Relaxed structures: TaW

Biaxial strain was applied to TaW in the (100) plane. Positive strain is tensile. The atoms and the rest of the lattice relaxed, so that the only stress is the imposed one.

TaW (Cmmm), -1.2% biaxial strain in the (100) plane, relaxed in PBEsol (VASP):
{"group": "Cmmm", "cell": {"a": 3.247, "b": 4.518, "c": 4.454}, "sites": [["Ta", "2a", 0, 0, 0], ["W", "2c", 0, 0.5, 0.5]]}

TaW (Cmmm), -2.4% biaxial strain in the (100) plane, relaxed in PBEsol (VASP):
{"group": "Cmmm", "cell": {"a": 3.287, "b": 4.463, "c": 4.4}, "sites": [["Ta", "2a", 0, 0, 0], ["W", "2c", 0, 0.5, 0.5]]}

TaW (Cmmm), -3.6% biaxial strain in the (100) plane, relaxed in PBEsol (VASP):
{"group": "Cmmm", "cell": {"a": 3.329, "b": 4.408, "c": 4.346}, "sites": [["Ta", "2a", 0, 0, 0], ["W", "2c", 0, 0.5, 0.5]]}

TaW (Cmmm), -3.6% biaxial strain in the (100) plane, other dimensions held, relaxed in PBEsol (VASP):
{"group": "Cmmm", "cell": {"a": 3.206, "b": 4.408, "c": 4.346}, "sites": [["Ta", "2a", 0, 0, 0], ["W", "2c", 0, 0.5, 0.5]]}
